Relaxed structures: Ti2Cd

In Ti2Cd, every Ti atom was replaced by Zr or Hf. Each began in the structure of Ti2Cd, and the atoms and the lattice relaxed within its symmetry.

Ti2Cd (I4/mmm), relaxed in PBE (VASP):
{"group": "I4/mmm", "cell": {"a": 2.865, "c": 13.488}, "sites": [["Cd", "2a", 0, 0, 0], ["Ti", "4e", 0, 0, 0.3224]]}

Ti2Cd (I4/mmm), relaxed in rVV10 (Quantum ESPRESSO):
{"group": "I4/mmm", "cell": {"a": 2.872, "c": 13.491}, "sites": [["Cd", "2a", 0, 0, 0], ["Ti", "4e", 0, 0, 0.3228]]}

Ti2Cd (I4/mmm), relaxed in TPSS (VASP):
{"group": "I4/mmm", "cell": {"a": 2.846, "c": 13.324}, "sites": [["Cd", "2a", 0, 0, 0], ["Ti", "4e", 0, 0, 0.3236]]}

Zr2Cd (I4/mmm), relaxed in PBE (VASP):
{"group": "I4/mmm", "cell": {"a": 3.092, "c": 14.084}, "sites": [["Cd", "2a", 0, 0, 0], ["Zr", "4e", 0, 0, 0.3306]]}

Zr2Cd (I4/mmm), relaxed in TPSS (VASP):
{"group": "I4/mmm", "cell": {"a": 3.069, "c": 13.957}, "sites": [["Cd", "2a", 0, 0, 0], ["Zr", "4e", 0, 0, 0.3316]]}

Hf2Cd (I4/mmm), relaxed in PBE (VASP):
{"group": "I4/mmm", "cell": {"a": 3.085, "c": 13.83}, "sites": [["Cd", "2a", 0, 0, 0], ["Hf", "4e", 0, 0, 0.3275]]}

Hf2Cd (I4/mmm), relaxed in rVV10 (Quantum ESPRESSO):
{"group": "I4/mmm", "cell": {"a": 3.097, "c": 13.835}, "sites": [["Cd", "2a", 0, 0, 0], ["Hf", "4e", 0, 0, 0.3282]]}

Hf2Cd (I4/mmm), relaxed in TPSS (VASP):
{"group": "I4/mmm", "cell": {"a": 3.057, "c": 13.699}, "sites": [["Cd", "2a", 0, 0, 0], ["Hf", "4e", 0, 0, 0.3284]]}

Hf2Cd (I4/mmm), held on the lattice of Ti2Cd, relaxed in PBE (VASP):
{"group": "I4/mmm", "cell": {"a": 2.865, "c": 13.488}, "sites": [["Cd", "2a", 0, 0, 0], ["Hf", "4e", 0, 0, 0.3307]]}

Hf2Cd (I4/mmm), held on the lattice of Ti2Cd, relaxed in TPSS (VASP):
{"group": "I4/mmm", "cell": {"a": 2.846, "c": 13.328}, "sites": [["Cd", "2a", 0, 0, 0], ["Hf", "4e", 0, 0, 0.3313]]}
